Computed properties of CoRu2Al2 (Imm2)

This crystal was modelled from CoAg2Al2 (Imm2; itself made from Al by substitution) by replacing Ag by Ru.

Method
r2SCAN: meta-GGA DFT (VASP), gave the structure
RPA@r2SCAN: random-phase approximation (VASP), at the r2SCAN geometry
PET-OMat-S: machine-learned potential, relaxed for itself

Computing times, on virtual CPUs of a shared Intel Xeon server
Method | k-points | One run
r2SCAN (VASP) | 12×12×12 | not given
r2SCAN (GPAW) | 12×12×12 | 12 min on 8 CPUs
mBEEF (VASP) | 12×12×12 | not given
RPA@r2SCAN (VASP) | n/a | not given
PET-OMat-S | n/a | under 1 s on 1 CPU
PBEsol+DMFT (w2dynamics) | 12×12×12 | not given
One run is the wall time to compute the 5-atom cell from scratch, at fixed geometry with those k-points, plus any analysis of its bands, orbitals and charges, which differs between methods. The RPA's time for a cell covers about twenty starts of its program, on the primitive cell and several k-meshes, which count as one run. DMFT's k-points and times are for primitive cells, which can have fewer atoms, and one run covers its bands and all the iterations of its loop.

The properties listed below are for a state with no moment on Co. The RPA's numerical error is about 5 meV per atom in a crystal with a clear gap and 15 in one without, or at times three times that, so it doesn't resolve smaller differences. Its formation energies count from magnetic elements whose own energies can be 0.1 to 0.2 eV per atom off. The density of states is a broadened average over interpolated bands, and can be 20% or more from the value at the Fermi level itself.

Structure
The crystal is orthorhombic (Imm2). Its primitive cell in POSCAR format:
CoRu2Al2
1.0
-2.7346 0 0
0 3.6987 0
1.3673 -1.8494 -6.4501
Al Co Ru
2 1 2
Direct
0.9901 0.9901 0.9802
0.6019 0.6019 0.2039
0.4073 0.4073 0.8146
0.201 0.201 0.4019
0.7997 0.7997 0.5994

Properties
Property | Method and value
Formation energy (eV/atom) | r2SCAN gives −0.181, RPA@r2SCAN gives −0.162, PET-OMat-S gives −0.208
Volume per atom (Å³) | r2SCAN gives 13.05, PET-OMat-S gives 13.32
Bulk modulus (GPa) | PET-OMat-S gives 187
Density of states at E_F (states/eV per atom) | r2SCAN gives 0.66

It has no band gap in r2SCAN, and the states at the Fermi level are mainly Ru d and Co d. Dynamical mean-field theory (PBEsol+DMFT in w2dynamics; U = 7.3 eV and J = 0.88 eV on Co d; U = 4.7 eV and J = 0.62 eV on Ru d) describes the paramagnet at 600 K. Such results depend on U and J. The paramagnet is a Fermi liquid. It has a mass enhancement of 1.3 and no large unscreened d moment.

Stability
At 0 K, PET-OMat-S finds no imaginary vibration in a supercell of 80 atoms.